Computed properties of Ba2Ca2Ag4TeS3F4 (I4mm)

This crystal was built from BaSrAg2Te2F2 (P4mm) by replacing Sr by Ca, then replacing 75% of the Te by S in an ordered pattern.

Method
Structure relaxed by HSE06 in the program VASP. Relaxed separately: r2SCAN (VASP) and the machine-learned potential SevenNet-l3i5.

Computing times, on virtual CPUs of a shared Intel Xeon server
Method | k-points | One run
HSE06 (VASP) | 2×2×2 | 5.6 min on 8 CPUs
r2SCAN (VASP) | 4×4×4 | 3.8 min on 8 CPUs
mBEEF (VASP) | 4×4×4 | 7.7 min on 4 CPUs
DD-r2SCANH (VASP) | 2×2×2 | 3.9 min on 8 CPUs
SevenNet-l3i5 | n/a | under 1 s on 1 CPU
One run is the wall time to compute the 16-atom cell from scratch, at fixed geometry with those k-points, plus any analysis of its bands, orbitals and charges, which differs between methods. One run of DD-r2SCANH (VASP) leaves out the run for its permittivity. Semilocal runs correct the energies, forces and stresses of HSE06 (VASP) for a coarse k-mesh, and a single run's time leaves them out.

Spin-orbit coupling is left out of the properties listed below, though the crystal holds Te. The formation energy's elemental references include the S8 molecule. The HSE06 k-mesh is coarse, which can put its gap about 0.1 eV off.

Structure
The crystal is tetragonal (I4mm). Its primitive cell in fractional coordinates:
a, b, c = 5.911, 5.911, 10.199 Å; α, β, γ = 106.85°, 106.85°, 90°
F 0.0163 0.0157 0.532
F 0.5157 0.5163 0.532
F 0.5157 0.0157 0.532
F 0.0163 0.5163 0.532
Ca 0.3298 0.8298 0.6596
Ca 0.8282 0.3282 0.6564
Ag 0.7492 0.7342 0.9834
Ag 0.2342 0.2492 0.9834
Ag 0.2342 0.7342 0.9834
Ag 0.7492 0.2492 0.9834
S 0.4038 0.4038 0.8075
S 0.9038 0.9038 0.8075
S 0.0939 0.5939 0.1879
Te 0.5908 0.0908 0.1815
Ba 0.1789 0.1789 0.3578
Ba 0.6789 0.6789 0.3578

Stability
At 0 K, SevenNet-l3i5 finds a vibration that is very soft or unstable. Its HSE06 energy of mixing from BaCaAg2Te2F2 and BaCaAg2S2F2 in the P4mm structure is +26 meV/atom.

Properties
Method | Band gap (eV) | Formation energy (eV/atom) | Volume per atom (Å³) | Harmonic-mean electron mass (m_e)
HSE06 | 2.06 | −2.089 | 20.32 | n/a
r2SCAN | 1.51 | −2.177 | 20.17 | 0.367
SevenNet-l3i5 | n/a | −1.967 | 20.76 | n/a

In HSE06 the gap is direct in this ordered cell; the valence edge is mainly S p and Ag d; the conduction edge is mainly Ag s, S s and S p.